Computed properties of MnNiSn (Cmcm)

MnNiSn was modelled from MnFeGa (Pnma) by replacing Ga by Sn, then replacing Fe by Ni.

r2SCAN: meta-GGA DFT, gave the structure
HSE06: hybrid DFT, relaxed for itself
PBEsol: plane-wave DFT, relaxed for itself

Computing times, on virtual CPUs of a shared AMD EPYC server
Method | k-points | One run
r2SCAN | 6×8×4 | 2.4 min on 2 CPUs
PBEsol | 6×8×4 | 2.6 min on 1 CPU
r2SCAN (second run) | 6×8×4 | 60 s on 2 CPUs
HSE06 | 6×8×4 | 1.8 min on 16 CPUs
PBEsol+DMFT (w2dynamics) | 10×10×6 | not given
One run is the wall time to compute the 12-atom cell from scratch, at fixed geometry with those k-points, plus any analysis of its bands, orbitals and charges, which differs between methods. DMFT's k-points and times are for primitive cells, which can have fewer atoms, and one run covers its bands and all the iterations of its loop.

An atom moved by 0.8 Å as the cell relaxed, so its bonds may not be those that it was built with. To within 0.02 Å, the relaxed crystal has the higher symmetry P63/mmc. In a test of crystals so near a higher symmetry, about one in twenty had stopped over 1 meV per atom short of its minimum. r2SCAN tends to overstate a metal's moments. The formation energy's elemental references include antiferromagnetic fcc Mn. HSE06 tends to make a metal's bands too wide and its moments too large, so a GGA is often nearer to measurement. Bulk MnNiSn was computed with parallel spins. At its relaxed geometry under PBEsol, the lower of two antiparallel starts ends about 25 meV per magnetic atom higher, and no other order was tried. That test may not hold for r2SCAN, which finds much larger moments.

The crystal is orthorhombic (Cmcm). Its 12-atom cell in POSCAR format:
MnNiSn
1.0
5.5255 0 0
0 4.3722 0
0 0 7.5671
Mn Ni Sn
4 4 4
Direct
0.5 0.25 0.75
0.5 0.75 0.25
0 0.75 0.25
0 0.25 0.75
0.75 0.25 0.0834
0.25 0.75 0.9166
0.75 0.75 0.5834
0.25 0.25 0.4166
0.75 0.25 0.4168
0.25 0.75 0.5832
0.75 0.75 0.9168
0.25 0.25 0.0832

At 0 K, PBEsol finds no imaginary vibration at the zone centre.

Property | Method and value
Formation energy (eV/atom) | r2SCAN gives −0.177, HSE06 gives −0.245, PBEsol gives −0.088
Spin moment per atom (μB) | r2SCAN gives 1.30, HSE06 gives 1.44, PBEsol gives 1.10
Volume per atom (Å³) | r2SCAN gives 15.23, HSE06 gives 15.85, PBEsol gives 14.36
Bulk modulus (GPa) | PBEsol gives 132

It has no band gap in r2SCAN, and the states at the Fermi level are mainly Mn d and Ni d. It has none in HSE06 either. Dynamical mean-field theory (PBEsol+DMFT in w2dynamics; U = 6 eV and J = 0.76 eV on Mn d; U = 8.5 eV and J = 0.93 eV on Ni d) describes the paramagnet at 600 K. Such results depend on U and J. The paramagnet is a bad metal, in which d electrons of Mn scatter too strongly to form quasiparticles, so it has no mass enhancement. It has unscreened d moments of up to 3.4 μB.